Relaxed structures: HgZnTe2

In HgZnTe2, every Hg atom was replaced by Mg or Pb. Each began in the structure of HgZnTe2, and the atoms and the lattice relaxed within its symmetry.

PbZnTe2 (P-4m2), unstable to distortion according to a learned potential, relaxed in PBE (ABINIT):
{"group": "P-4m2", "cell": {"a": 4.616, "c": 7.178}, "sites": [["Pb", "1c", 0.5, 0.5, 0.5], ["Te", "2g", 0, 0.5, 0.2001], ["Zn", "1a", 0, 0, 0]]}

PbZnTe2 (P-4m2), held on the lattice of HgZnTe2, relaxed in PBE (ABINIT):
{"group": "P-4m2", "cell": {"a": 4.527, "c": 6.46}, "sites": [["Pb", "1c", 0.5, 0.5, 0.5], ["Te", "2g", 0, 0.5, 0.1951], ["Zn", "1a", 0, 0, 0]]}
